Relaxed structures: InGaSeTe

In InGaSeTe, every In atom was replaced by Na, Ag or Tl. Each began in the structure of InGaSeTe, and the atoms and the lattice relaxed within its symmetry.

NaGaSeTe (R3m), unstable to distortion according to a learned potential, relaxed in PBE+D3(BJ) (Quantum ESPRESSO):
{"group": "R3m", "cell": {"a": 3.658, "c": 28.15}, "sites": [["Ga", "3a", 0, 0, 0.9397], ["Na", "3a", 0, 0, 0.0427], ["Se", "3a", 0, 0, 0.5601], ["Te", "3a", 0, 0, 0.7915]]}

AgGaSeTe (R3m), unstable to distortion according to a learned potential, relaxed in PBE+D3(BJ) (Quantum ESPRESSO):
{"group": "R3m", "cell": {"a": 3.671, "c": 25.466}, "sites": [["Ag", "3a", 0, 0, 0.044], ["Ga", "3a", 0, 0, 0.9455], ["Se", "3a", 0, 0, 0.5615], ["Te", "3a", 0, 0, 0.7831]]}

NaGaSeTe (R3m), held on the lattice of InGaSeTe, relaxed in PBE+D3(BJ) (Quantum ESPRESSO):
{"group": "R3m", "cell": {"a": 4.054, "c": 24.955}, "sites": [["Ga", "3a", 0, 0, 0.0662], ["Na", "3a", 0, 0, 0.9508], ["Se", "3a", 0, 0, 0.4408], ["Te", "3a", 0, 0, 0.2083]]}
